Cs2InCrCl6 (Fm-3m)

Cs2InCrCl6 was modelled from Cs2InCrBr6 (Fm-3m) by replacing Br by Cl.

How was it computed?
Structure relaxed by HSE06 in our DFT code. Relaxed separately: r2SCAN (our DFT code) and the machine-learned potential PET-OMat-S.

Computing times, on virtual CPUs of a shared AMD EPYC server
Method | k-points | One run
HSE06 (our DFT code) | 4×4×4 | 52 s on 4 CPUs
HSE06 (VASP) | 2×2×2 | not given
r2SCAN (our DFT code) | 4×4×4 | 48 s on 1 CPU
r2SCAN+rVV10 (VASP) | 4×4×4 | not given
MVS (VASP) | 4×4×4 | not given
r2SCAN50 (VASP) | 2×2×2 | not given
PET-OMat-S | n/a | under 1 s on 1 CPU
PBEsol+DMFT (w2dynamics) | 6×6×6 | not given
One run is the wall time to compute the 10-atom cell from scratch, at fixed geometry with those k-points, plus any analysis of its bands, orbitals and charges, which differs between methods. Semilocal runs correct the energies, forces and stresses of HSE06 (VASP) and r2SCAN50 (VASP) for a coarse k-mesh, and a single run's time leaves them out. DMFT's k-points and times are for primitive cells, which can have fewer atoms, and one run covers its bands and all the iterations of its loop.

Bulk Cs2InCrCl6 was computed with parallel spins. At its relaxed geometry under PBEsol, the lower of two antiparallel starts ends about 20 meV per magnetic atom lower, so the moment, gap and stability given are not the ground state's.

Where are the atoms?
data_Cs2InCrCl6
_symmetry_space_group_name_H-M 'Fm-3m'
_symmetry_Int_Tables_number 225
_cell_length_a 10.788
_cell_length_b 10.788
_cell_length_c 10.788
_cell_angle_alpha 90
_cell_angle_beta 90
_cell_angle_gamma 90
loop_
_atom_site_label
_atom_site_fract_x
_atom_site_fract_y
_atom_site_fract_z
Cr1 0 0 0.5
Cl1 0 0 0.2805
In1 0 0 0
Cs1 0.25 0.25 0.25

What does the calculation predict?
Property | HSE06 | r2SCAN | PET-OMat-S
Band gap (eV) | 2.31 | 1.33 | n/a
Formation energy (eV/atom) | −1.649 | −1.782 | −1.643
Spin moment per atom (μB) | 0.30 | 0.30 | n/a
Volume per atom (Å³) | 31.39 | 30.29 | 31.61

In HSE06 the valence edge is mainly In s and Cl p; the conduction edge is mainly Cr d. r2SCAN50 typically makes a semiconductor's gap 2.2 eV too wide. The hybrid r2SCAN50 in the program VASP disagrees on the band gap, giving 4.59 eV. LDA in the program GPAW disagrees on the volume per atom, giving 27.05 Å³. Dynamical mean-field theory (PBEsol+DMFT in w2dynamics; U = 5.7 eV and J = 0.7 eV on Cr d; a static U of 4 eV on Cl p) describes the paramagnet at 600 K. Such results depend on U and J, and a gap is typically 0.6 eV off. The paramagnet is an insulator, whose states are 21% Cr d just below the gap and 60% just above. It has a gap of about 1.5 eV and unscreened d moments of up to 3.2 μB.

What is known of its stability?
At 0 K, PBEsol in our DFT code finds no imaginary vibration at the zone centre.